Relaxed structures: Mo3Si

In Mo3Si, one Si atom in 8 was replaced by Cr or Pd. All runs used one cell of 32 atoms, in which the atoms and the lattice relaxed.

Cr substituting for Si in Mo3Si (Pm-3n), 1 in 8, spin-polarized, relaxed in r2SCAN:
{"group": "Im-3", "cell": {"a": 9.787}, "sites": [["Cr", "2a", 0, 0, 0], ["Mo", "24g", 0, 0.1254, 0.2517], ["Mo", "24g", 0, 0.3746, 0.2486], ["Si", "6b", 0, 0, 0.5], ["Si", "8c", 0.25, 0.25, 0.25]]}

Cr substituting for Si in Mo3Si (Pm-3n), 1 in 8, spin-polarized, relaxed in PBEsol:
{"group": "Im-3", "cell": {"a": 9.732}, "sites": [["Cr", "2a", 0, 0, 0], ["Mo", "24g", 0, 0.1252, 0.2504], ["Mo", "24g", 0, 0.3745, 0.2482], ["Si", "6b", 0, 0, 0.5], ["Si", "8c", 0.25, 0.25, 0.25]]}

Cr substituting for Si in Mo3Si (Pm-3n), 1 in 8, spin-polarized, relaxed in r2SCAN+rVV10:
{"group": "Im-3", "cell": {"a": 9.767}, "sites": [["Cr", "2a", 0, 0, 0], ["Mo", "24g", 0, 0.1254, 0.2516], ["Mo", "24g", 0, 0.3746, 0.2486], ["Si", "6b", 0, 0, 0.5], ["Si", "8c", 0.25, 0.25, 0.25]]}

Cr substituting for Si in Mo3Si (Pm-3n), 1 in 8, spin-polarized, relaxed in HSE06:
{"group": "Im-3", "cell": {"a": 9.743}, "sites": [["Cr", "2a", 0, 0, 0], ["Mo", "24g", 0, 0.1256, 0.2525], ["Mo", "24g", 0, 0.3747, 0.2489], ["Si", "6b", 0, 0, 0.5], ["Si", "8c", 0.25, 0.25, 0.25]]}

Pd substituting for Si in Mo3Si (Pm-3n), 1 in 8, relaxed in r2SCAN:
{"group": "Im-3", "cell": {"a": 9.791}, "sites": [["Mo", "24g", 0, 0.1263, 0.253], ["Mo", "24g", 0, 0.3749, 0.2499], ["Pd", "2a", 0, 0, 0], ["Si", "6b", 0, 0, 0.5], ["Si", "8c", 0.25, 0.25, 0.25]]}

Pd substituting for Si in Mo3Si (Pm-3n), 1 in 8, relaxed in PBEsol:
{"group": "Im-3", "cell": {"a": 9.743}, "sites": [["Mo", "24g", 0, 0.1262, 0.2527], ["Mo", "24g", 0, 0.3749, 0.2498], ["Pd", "2a", 0, 0, 0], ["Si", "6b", 0, 0, 0.5], ["Si", "8c", 0.25, 0.25, 0.25]]}

Pd substituting for Si in Mo3Si (Pm-3n), 1 in 8, relaxed in r2SCAN+rVV10:
{"group": "Im-3", "cell": {"a": 9.771}, "sites": [["Mo", "24g", 0, 0.1262, 0.2529], ["Mo", "24g", 0, 0.3749, 0.2498], ["Pd", "2a", 0, 0, 0], ["Si", "6b", 0, 0, 0.5], ["Si", "8c", 0.25, 0.25, 0.25]]}

Pd substituting for Si in Mo3Si (Pm-3n), 1 in 8, relaxed in HSE06:
{"group": "Im-3", "cell": {"a": 9.743}, "sites": [["Mo", "24g", 0, 0.1264, 0.2528], ["Mo", "24g", 0, 0.3749, 0.25], ["Pd", "2a", 0, 0, 0], ["Si", "6b", 0, 0, 0.5], ["Si", "8c", 0.25, 0.25, 0.25]]}
